Crystal record: SrTaIr2Al (I-4m2)

SrTaIr2Al was modelled from SrHfIr2Al (I-4m2) by replacing Hf by Ta.

Our DFT code relaxed the cell in r2SCAN, with our DFT code's soft PAW datasets, plane waves to 500 eV, Gaussian smearing of 0.1 eV. A copy was also relaxed with PBEsol (our DFT code).

Computing times, on virtual CPUs of a shared AMD EPYC server
Method | k-points | One run
r2SCAN (our DFT code) | 8×8×8 | 42 s on 1 CPU
PBEsol (our DFT code) | 8×8×8 | 29 s on 1 CPU
v2-sregTM (VASP) | 8×8×8 | not given
LAK (VASP) | 8×8×8 | not given
HSE06 (our DFT code) | 7×7×7 | 52 s on 4 CPUs
One run is the wall time to compute the 5-atom cell from scratch, at fixed geometry with those k-points, plus any analysis of its bands, orbitals and charges, which differs between methods.

The plasma energy is the unscreened one, from the bands' slopes on the Fermi surface, which was sampled on a fine grid of its own, and not on the k-mesh. It is not the plasmon's energy, which is shifted by transitions between bands. Among metals that have been measured, Drude fits to optical data mostly come within 10% of such values for simple and noble metals. They are up to about 40% lower for transition metals and their compounds, and lower still for strongly correlated ones. The mean over directions is a root mean square. Spin-orbit coupling can matter with Ir and Ta: in tests on metals with 5d elements, it lowered the plasma energy by 5% typically and 17% at most. The resistivity is only the part that phonons cause in a perfect, ordered crystal, by the Boltzmann equation with harmonic phonons and no thermal expansion. In tests, half of 74 compounds measured 1.1 to 2 times r2SCAN's value, or 1.2 to 2.1 times PBEsol's, in part from their defects. A quarter measured more, carbides often several times as much, and a few about a third less than was computed. Spin-orbit coupling is left out, and can matter with Ir or Ta: in tests with Ta, W, Re, Ir and Pt, leaving it out put the resistivity 4 to 36% low. The mean over directions is the inverse of the mean conductivity, and is near a polycrystal's value.

data_SrTaIr2Al
_symmetry_space_group_name_H-M 'I-4m2'
_symmetry_Int_Tables_number 119
_cell_length_a 4.229
_cell_length_b 4.229
_cell_length_c 11.229
_cell_angle_alpha 90
_cell_angle_beta 90
_cell_angle_gamma 90
loop_
_atom_site_label
_atom_site_fract_x
_atom_site_fract_y
_atom_site_fract_z
Al1 0.5 0 0.25
Sr1 0 0 0
Ta1 0 0.5 0.25
Ir1 0 0 0.38

Method | Formation energy (eV/atom) | Volume per atom (Å³) | Resistivity from phonons at 300 K (mean over directions), in μΩ cm | Drude plasma energy (mean over directions), in eV
r2SCAN | −0.667 | 20.08 | 45.4 | 3.34
PBEsol | −0.537 | 19.70 | 43.4 | 3.32

It has no band gap in r2SCAN. It has none in HSE06 either.

At 0 K, r2SCAN finds no imaginary vibration in a supercell of 135 atoms.